Crystal record: Cd4SnSiO8 (P2/m)

This crystal was built from Cd2SnO4 (Pbam) by replacing 50% of the Sn by Si in an ordered pattern.

Method
Structure relaxed by PBEsol in the program VASP. Relaxed separately: the machine-learned potential SevenNet-l3i5.

Computing times, on virtual CPUs of a shared server
Method | k-points | One run
PBEsol (VASP) | 5×3×8 | 5.4 min on 1 CPU
SevenNet-l3i5 | n/a | 1.1 s on 1 CPU
One run is the wall time to compute the 14-atom cell from scratch, at fixed geometry with those k-points, plus any analysis of its bands, orbitals and charges, which differs between methods.

A machine-learned potential finds that this structure, once disturbed, distorts and gains at least 66 meV per atom.

Properties
Property | Method and value
Band gap (eV) | PBEsol gives 0.62
Formation energy (eV/atom) | PBEsol gives −1.560, SevenNet-l3i5 gives −1.453
Volume per atom (Å³) | PBEsol gives 11.85, SevenNet-l3i5 gives 12.33
Bulk modulus (GPa) | SevenNet-l3i5 gives 147
Harmonic-mean electron mass (m_e) | PBEsol gives 0.159

In PBEsol the gap is indirect; the valence edge is mainly O p; the conduction edge is mainly Cd s and O s.

Stability
At 0 K, SevenNet-l3i5 finds it unstable, with imaginary vibration at the zone centre (down to 179i cm⁻¹).

Structure
The crystal is monoclinic (P2/m). Its primitive cell in POSCAR format:
Cd4SnSiO8
1.0
5.5324 0.0858 0
0.1533 9.7717 0
0 0 3.0694
O Cd Si Sn
8 4 1 1
Direct
0.1224 0.8337 0
0.8776 0.1663 0
0.6288 0.6967 0
0.3712 0.3033 0
0.2564 0.5437 0.5
0.7436 0.4563 0.5
0.2036 0.0413 0.5
0.7964 0.9587 0.5
0.06 0.3106 0.5
0.94 0.6894 0.5
0.4409 0.8386 0.5
0.5591 0.1614 0.5
0 0 0
0.5 0.5 0

Si has 6 O at 1.74 to 1.95 Å; Sn has 6 O at 2.07 to 2.08 Å.